Relaxed structures: Pb2Hf7O16

Shear strain was applied to Pb2Hf7O16 between [1-100] and [0001]. The strain is the decrease of the right angle between them, in hundredths of a radian. Only the atoms relaxed in the strained cells.

Pb2Hf7O16 (R-3), relaxed in HSE06 (VASP):
{"group": "R-3", "cell": {"a": 6.355, "c": 26.762}, "sites": [["Hf", "3a", 0, 0, 0], ["Hf", "18f", 0.0022, 0.6323, 0.8841], ["O", "6c", 0, 0, 0.2344], ["O", "6c", 0, 0, 0.4311], ["O", "18f", 0.0073, 0.7332, 0.9561], ["O", "18f", 0.0132, 0.7259, 0.1372], ["Pb", "6c", 0, 0, 0.3334]]}

Pb2Hf7O16 (R-3), +1.8% shear strain between [1-100] and [0001], relaxed in HSE06 (VASP):
{"group": "P-1", "cell": {"a": 6.355, "b": 6.355, "c": 9.585, "alpha": 108.48, "beta": 90.0, "gamma": 120.0}, "sites": [["Hf", "1a", 0, 0, 0], ["Hf", "2i", 0.1143, 0.6, 0.3473], ["Hf", "2i", 0.2512, 0.1368, 0.6514], ["Hf", "2i", 0.4863, 0.2349, 0.3475], ["O", "2i", 0.0375, 0.3541, 0.1323], ["O", "2i", 0.15, 0.0021, 0.4107], ["O", "2i", 0.1503, 0.7383, 0.5878], ["O", "2i", 0.2243, 0.1869, 0.8683], ["O", "2i", 0.2328, 0.4665, 0.7032], ["O", "2i", 0.3189, 0.0966, 0.1315], ["O", "2i", 0.413, 0.5635, 0.4116], ["O", "2i", 0.4321, 0.8648, 0.2932], ["Pb", "2i", 0.3337, 0.6664, 0.0002]]}

Pb2Hf7O16 (R-3), +1.8% shear strain between [1-100] and [0001], relaxed in PBEsol (VASP):
{"group": "P-1", "cell": {"a": 6.343, "b": 6.343, "c": 9.567, "alpha": 108.48, "beta": 90.0, "gamma": 120.0}, "sites": [["Hf", "1a", 0, 0, 0], ["Hf", "2i", 0.1146, 0.602, 0.3475], ["Hf", "2i", 0.2527, 0.1381, 0.6512], ["Hf", "2i", 0.488, 0.2351, 0.3477], ["O", "2i", 0.0375, 0.3545, 0.1321], ["O", "2i", 0.1492, 0.001, 0.41], ["O", "2i", 0.1503, 0.7381, 0.5885], ["O", "2i", 0.2252, 0.188, 0.8686], ["O", "2i", 0.2333, 0.4673, 0.7045], ["O", "2i", 0.3193, 0.0962, 0.1313], ["O", "2i", 0.413, 0.5627, 0.4109], ["O", "2i", 0.4318, 0.864, 0.2918], ["Pb", "2i", 0.3335, 0.6664, 0.0003]]}

Pb2Hf7O16 (R-3), +1.8% shear strain between [1-100] and [0001], relaxed in r2SCAN (VASP):
{"group": "P-1", "cell": {"a": 6.363, "b": 6.363, "c": 9.594, "alpha": 108.49, "beta": 90.0, "gamma": 120.0}, "sites": [["Hf", "1a", 0, 0, 0], ["Hf", "2i", 0.1142, 0.6, 0.3474], ["Hf", "2i", 0.251, 0.1367, 0.6513], ["Hf", "2i", 0.4863, 0.2352, 0.3476], ["O", "2i", 0.0372, 0.3537, 0.1324], ["O", "2i", 0.1489, 0.7386, 0.588], ["O", "2i", 0.1501, 0.0036, 0.4105], ["O", "2i", 0.2238, 0.1867, 0.8682], ["O", "2i", 0.2327, 0.4663, 0.7029], ["O", "2i", 0.3188, 0.0969, 0.1316], ["O", "2i", 0.4113, 0.5618, 0.4113], ["O", "2i", 0.4321, 0.8649, 0.2934], ["Pb", "2i", 0.3336, 0.6664, 0.0003]]}

Pb2Hf7O16 (R-3), +3.6% shear strain between [1-100] and [0001], relaxed in HSE06 (VASP):
{"group": "P-1", "cell": {"a": 6.355, "b": 6.356, "c": 9.524, "alpha": 107.73, "beta": 90.0, "gamma": 120.0}, "sites": [["Hf", "1a", 0, 0, 0], ["Hf", "2i", 0.1149, 0.6003, 0.3469], ["Hf", "2i", 0.2505, 0.1355, 0.6506], ["Hf", "2i", 0.4868, 0.2359, 0.3472], ["O", "2i", 0.0382, 0.3535, 0.1327], ["O", "2i", 0.1498, 0.0043, 0.41], ["O", "2i", 0.1505, 0.7378, 0.587], ["O", "2i", 0.2259, 0.1877, 0.8685], ["O", "2i", 0.2312, 0.4641, 0.7031], ["O", "2i", 0.3197, 0.0981, 0.1313], ["O", "2i", 0.4146, 0.5651, 0.4116], ["O", "2i", 0.4331, 0.8675, 0.2934], ["Pb", "2i", 0.334, 0.666, 0.0003]]}

Pb2Hf7O16 (R-3), +3.6% shear strain between [1-100] and [0001], relaxed in PBEsol (VASP):
{"group": "P-1", "cell": {"a": 6.343, "b": 6.344, "c": 9.507, "alpha": 107.73, "beta": 90.0, "gamma": 120.0}, "sites": [["Hf", "1a", 0, 0, 0], ["Hf", "2i", 0.1152, 0.6024, 0.3471], ["Hf", "2i", 0.252, 0.1368, 0.6505], ["Hf", "2i", 0.4885, 0.236, 0.3474], ["O", "2i", 0.0382, 0.3538, 0.1327], ["O", "2i", 0.1489, 0.0027, 0.4092], ["O", "2i", 0.1504, 0.7376, 0.5877], ["O", "2i", 0.227, 0.1891, 0.8689], ["O", "2i", 0.2317, 0.4649, 0.7044], ["O", "2i", 0.3199, 0.0974, 0.1312], ["O", "2i", 0.4145, 0.5643, 0.411], ["O", "2i", 0.433, 0.8667, 0.292], ["Pb", "2i", 0.3336, 0.6659, 0.0003]]}

Pb2Hf7O16 (R-3), +3.6% shear strain between [1-100] and [0001], relaxed in r2SCAN (VASP):
{"group": "P-1", "cell": {"a": 6.363, "b": 6.364, "c": 9.534, "alpha": 107.73, "beta": 90.0, "gamma": 120.0}, "sites": [["Hf", "1a", 0, 0, 0], ["Hf", "2i", 0.1148, 0.6002, 0.347], ["Hf", "2i", 0.2504, 0.1354, 0.6505], ["Hf", "2i", 0.4868, 0.2362, 0.3473], ["O", "2i", 0.0377, 0.353, 0.1328], ["O", "2i", 0.1491, 0.738, 0.5871], ["O", "2i", 0.1498, 0.0059, 0.4098], ["O", "2i", 0.2254, 0.1875, 0.8683], ["O", "2i", 0.231, 0.4639, 0.7028], ["O", "2i", 0.3196, 0.0984, 0.1314], ["O", "2i", 0.4129, 0.5634, 0.4113], ["O", "2i", 0.4331, 0.8676, 0.2936], ["Pb", "2i", 0.3338, 0.666, 0.0003]]}

Pb2Hf7O16 (R-3), +5.4% shear strain between [1-100] and [0001], relaxed in HSE06 (VASP):
{"group": "P-1", "cell": {"a": 6.355, "b": 6.357, "c": 9.464, "alpha": 106.97, "beta": 90.0, "gamma": 119.99}, "sites": [["Hf", "1a", 0, 0, 0], ["Hf", "2i", 0.1155, 0.6004, 0.3464], ["Hf", "2i", 0.2497, 0.1342, 0.6499], ["Hf", "2i", 0.4873, 0.237, 0.3469], ["O", "2i", 0.0388, 0.3528, 0.1332], ["O", "2i", 0.1496, 0.0069, 0.4093], ["O", "2i", 0.1506, 0.7372, 0.5862], ["O", "2i", 0.2277, 0.1886, 0.8687], ["O", "2i", 0.2293, 0.4616, 0.7029], ["O", "2i", 0.3203, 0.0996, 0.1312], ["O", "2i", 0.416, 0.5665, 0.4116], ["O", "2i", 0.4342, 0.8702, 0.2937], ["Pb", "2i", 0.3344, 0.6657, 0.0004]]}

Pb2Hf7O16 (R-3), +5.4% shear strain between [1-100] and [0001], relaxed in PBEsol (VASP):
{"group": "P-1", "cell": {"a": 6.343, "b": 6.345, "c": 9.447, "alpha": 106.97, "beta": 90.0, "gamma": 119.99}, "sites": [["Hf", "1a", 0, 0, 0], ["Hf", "2i", 0.1158, 0.6028, 0.3466], ["Hf", "2i", 0.2511, 0.1353, 0.6498], ["Hf", "2i", 0.489, 0.2372, 0.3471], ["O", "2i", 0.0386, 0.3529, 0.1332], ["O", "2i", 0.1487, 0.005, 0.4085], ["O", "2i", 0.1504, 0.7371, 0.587], ["O", "2i", 0.229, 0.1904, 0.8692], ["O", "2i", 0.23, 0.4623, 0.7042], ["O", "2i", 0.3204, 0.0989, 0.1311], ["O", "2i", 0.4157, 0.5656, 0.411], ["O", "2i", 0.4343, 0.8696, 0.2922], ["Pb", "2i", 0.3338, 0.6656, 0.0004]]}

Pb2Hf7O16 (R-3), +5.4% shear strain between [1-100] and [0001], relaxed in r2SCAN (VASP):
{"group": "P-1", "cell": {"a": 6.363, "b": 6.365, "c": 9.474, "alpha": 106.97, "beta": 90.0, "gamma": 119.99}, "sites": [["Hf", "1a", 0, 0, 0], ["Hf", "2i", 0.1154, 0.6003, 0.3464], ["Hf", "2i", 0.2496, 0.1341, 0.6497], ["Hf", "2i", 0.4874, 0.2374, 0.347], ["O", "2i", 0.0383, 0.3522, 0.1332], ["O", "2i", 0.1494, 0.7375, 0.5863], ["O", "2i", 0.1497, 0.0087, 0.4091], ["O", "2i", 0.2272, 0.1885, 0.8685], ["O", "2i", 0.2291, 0.4614, 0.7027], ["O", "2i", 0.3202, 0.0999, 0.1313], ["O", "2i", 0.4143, 0.5648, 0.4112], ["O", "2i", 0.4342, 0.8704, 0.2939], ["Pb", "2i", 0.334, 0.6657, 0.0005]]}
